Relaxed structures: W2SSe3

One point defect at a time was put into W2SSe3: W-on-Se antisite (site 1 of 3); W vacancy (next to 6 Se). The perfect cell has 36 atoms. Its lattice was held, and the atoms relaxed.

W2SSe3 (P-3m1), relaxed in rev-vdW-DF2 (VASP):
{"group": "P-3m1", "cell": {"a": 3.268, "c": 25.851}, "sites": [["S", "2d", "1/3", "2/3", 0.813], ["Se", "2d", "1/3", "2/3", 0.3071], ["Se", "2d", "1/3", "2/3", 0.4386], ["Se", "2d", "1/3", "2/3", 0.9384], ["W", "2d", "1/3", "2/3", 0.1278], ["W", "2d", "1/3", "2/3", 0.6272]]}

A neutral W-on-Se antisite (site 1 of 3) in W2SSe3 (P-3m1), 36-atom cell, spin-polarized, relaxed in rev-vdW-DF2 (VASP):
{"group": "P31m", "cell": {"a": 5.66, "c": 25.851}, "sites": [["S", "1a", 0, 0, 0.1869], ["S", "2b", "1/3", "2/3", 0.1838], ["S", "3c", 0, 0.3348, 0.8159], ["Se", "1a", 0, 0, 0.5624], ["Se", "1a", 0, 0, 0.6941], ["Se", "2b", "1/3", "2/3", 0.0582], ["Se", "2b", "1/3", "2/3", 0.5624], ["Se", "2b", "1/3", "2/3", 0.694], ["Se", "3c", 0, 0.329, 0.9417], ["Se", "3c", 0, 0.3332, 0.4377], ["Se", "3c", 0, 0.3336, 0.3061], ["W", "1a", 0, 0, 0.0543], ["W", "1a", 0, 0, 0.3718], ["W", "1a", 0, 0, 0.8745], ["W", "2b", "1/3", "2/3", 0.3719], ["W", "2b", "1/3", "2/3", 0.8755], ["W", "3c", 0, 0.3221, 0.1251], ["W", "3c", 0, 0.3333, 0.6283]]}

A neutral W vacancy (next to 6 Se) in W2SSe3 (P-3m1), 36-atom cell, spin-polarized, relaxed in rev-vdW-DF2 (VASP):
{"group": "P31m", "cell": {"a": 5.66, "c": 25.851}, "sites": [["S", "1a", 0, 0, 0.1878], ["S", "2b", "1/3", "2/3", 0.188], ["S", "3c", 0, 0.3333, 0.8128], ["Se", "1a", 0, 0, 0.0626], ["Se", "1a", 0, 0, 0.5604], ["Se", "1a", 0, 0, 0.6917], ["Se", "2b", "1/3", "2/3", 0.0625], ["Se", "2b", "1/3", "2/3", 0.5602], ["Se", "2b", "1/3", "2/3", 0.6919], ["Se", "3c", 0, 0.3296, 0.4377], ["Se", "3c", 0, 0.33, 0.3088], ["Se", "3c", 0, 0.3333, 0.9382], ["W", "1a", 0, 0, 0.872], ["W", "2b", "1/3", "2/3", 0.3734], ["W", "2b", "1/3", "2/3", 0.872], ["W", "3c", 0, 0.3339, 0.1287], ["W", "3c", 0, 0.334, 0.626]]}
